Crystal record: Cd4S3Te (Pmm2)

The starting structure is that of Cd4Se3Te (Pmm2), with Se replaced by S.

Method
PBE: plane-wave DFT (VASP), gave the structure
HSE06@PBE: hybrid DFT (GPAW), at the PBE geometry
PET-OMat-S: machine-learned potential, relaxed for itself
r2SCAN: meta-GGA DFT (VASP), relaxed for itself

Computing times, on virtual CPUs of a shared server
Method | k-points | One run
PBE (VASP) | 6×3×4 | not given
r2SCAN (VASP) | 6×3×4 | not given
HSE06@PBE (GPAW) | 4×2×3 | 2.9 min on 2 CPUs
PET-OMat-S | n/a | under 1 s on 1 CPU
One run is the wall time to compute the 8-atom cell from scratch, at fixed geometry with those k-points, plus any analysis of its bands, orbitals and charges, which differs between methods.

Spin-orbit coupling is left out of the properties listed below, though the crystal holds Te. The formation energy's elemental references include the S8 molecule. In PBE, the valence edge lies off the points of symmetry and was only roughly located, which at times puts the hole mass 10% or more off.

Structure
Orthorhombic, Pmm2 (No. 25), with a = 4.317 Å, b = 8.648 Å, c = 6.076 Å
S 2h (1/2, 0.237, 0.251), 1a (0, 0, 0.749)
Cd 2g (0, 0.231, 0.015), 1c (1/2, 0, 0.514), 1d (1/2, 1/2, 0.455)
Te 1b (0, 1/2, 0.751)

Stability
At 0 K, PBE finds no imaginary vibration at the zone centre.

Properties
Property | Method and value
Band gap (eV) | PBE gives 0.39, HSE06@PBE gives 1.07, r2SCAN gives 0.86
Formation energy (eV/atom) | PBE gives −0.566, PET-OMat-S gives −0.579
Volume per atom (Å³) | PBE gives 28.35, PET-OMat-S gives 28.44, r2SCAN gives 27.63
Bulk modulus (GPa) | PBE gives 48, PET-OMat-S gives 47
Harmonic-mean electron mass (m_e) | PBE gives 0.084
Harmonic-mean hole mass (m_e) | PBE gives 0.52
Shear modulus (GPa) | PBE gives 16, PET-OMat-S gives 16

In PBE the valence edge is mainly Te p; the conduction edge is mainly Cd s and S s. In GPAW, PBE gives a harmonic-mean hole mass of 0.21 m_e. The force field Stillinger-Weber disagrees on the shear modulus, giving 34 GPa.